Relaxed structures: W2S3Se

Sheets with different numbers of (001) layers were taken from layered W2S3Se, stacked as in the bulk. Indices refer to the conventional cell of the ordered crystal (Pmn21). On the hexagonal axes of the simpler crystal in which S and Se aren't told apart, (001) is of the type {0001}. Each sheet stands free in vacuum, and its atoms and in-plane lattice relaxed.

W2S3Se (Pmn21), relaxed in PBE+D3(BJ) (GPAW):
{"group": "Pmn2_1", "cell": {"a": 3.184, "b": 5.509, "c": 12.32}, "sites": [["S", "2a", 0, 0.081, 0.1245], ["S", "2a", 0, 0.0824, 0.8695], ["S", "2a", 0, 0.4167, 0.6221], ["Se", "2a", 0, 0.4179, 0.3563], ["W", "2a", 0, 0.0817, 0.4966], ["W", "2a", 0, 0.4129, 0.9969]]}

A sheet of W2S3Se (Pmn21), 1 layer, relaxed in PBE+D3(BJ) (GPAW):
6
Lattice="3.1889 0 0 0 5.517 0 0 0 16.3041" pbc="T T F"
Se 0 1.829 6.494
S 1.594 4.585 6.667
W 1.594 0.895 8.229
W 0 3.68 8.229
S 0 1.829 9.776
S 1.594 4.584 9.805

A sheet of W2S3Se (Pmn21), 2 layers, relaxed in PBE+D3(BJ) (GPAW):
12
Lattice="3.1862 0 0 0 5.5126 0 0 0 22.4647" pbc="T T F"
Se 0 1.825 6.481
S 1.593 4.582 6.652
W 1.593 0.892 8.217
W 0 3.677 8.215
S 0 1.83 9.761
S 1.593 4.576 9.792
Se 1.593 0.921 12.674
S 0 3.678 12.837
W 0 1.854 14.404
W 1.593 4.582 14.402
S 1.593 0.919 15.951
S 0 3.681 15.979

A sheet of W2S3Se (Pmn21), 3 layers, relaxed in PBE+D3(BJ) (GPAW):
18
Lattice="3.1853 0 0 0 5.5111 0 0 0 28.6253" pbc="T T F"
Se 0 1.826 6.47
S 1.593 4.581 6.641
W 1.593 0.893 8.205
W 0 3.677 8.204
S 0 1.83 9.75
S 1.593 4.576 9.781
Se 1.593 0.921 12.662
S 0 3.675 12.823
W 0 1.853 14.392
W 1.593 4.579 14.387
S 1.593 0.914 15.935
S 0 3.682 15.965
Se 0 1.826 18.845
S 1.593 4.581 19.009
W 1.593 0.893 20.576
W 0 3.677 20.574
S 0 1.828 22.124
S 1.593 4.578 22.151
